Crystal record: Ta2Mo2S5Se3 (Pm)

The starting structure is that of MoS2 (P6_3/mmc), with 3/8 of the S replaced by Se and 1/2 of the Mo replaced by Ta in one ordered arrangement.

Structure relaxed by PBE+D3(BJ) in the program GPAW.

Computing times, on virtual CPUs of a shared server
Method | k-points | One run
PBE+D3(BJ) (GPAW) | 6×10×3 | 3.3 min on 6 CPUs
One run is the wall time to compute the 12-atom cell from scratch, at fixed geometry with those k-points, plus any analysis of its bands, orbitals and charges, which differs between methods.

The density of states is a broadened average over interpolated bands, and can be 20% or more from the value at the Fermi level itself. The orbitals' densities at the program's own Fermi level add up to more than the PBE+D3(BJ) density of states. Two such values in three are over 10% too low, and some by half. The formation energy's elemental references include the S8 molecule. The k-mesh alone can make changes of about 3% in the density of states, so its trend here is hardly resolved.

Property | PBE+D3(BJ)
Formation energy (eV/atom) | −0.953
Volume per atom (Å³) | 18.96
Density of states within 0.4 eV of E_F (states/eV per atom) | 0.46

It has no band gap in PBE+D3(BJ), and the states at the Fermi level are mainly Mo d and Ta d.

The crystal is monoclinic (Pm). Its primitive cell in POSCAR format:
Ta2Mo2S5Se3
1.0
5.6842 0 -0.0012
0 3.2809 0
-0.0636 0 12.2011
S Se Mo Ta
5 3 2 2
Direct
0.1699 0.5 0.3685
0.841 0.5 0.8857
0.1702 0.5 0.1162
0.3305 0 0.884
0.6586 0 0.1177
0.8371 0.5 0.6188
0.3297 0 0.6202
0.6624 0 0.3832
0.1679 0.5 0.7595
0.3291 0 0.2429
0.8334 0.5 0.2415
0.6703 0 0.7617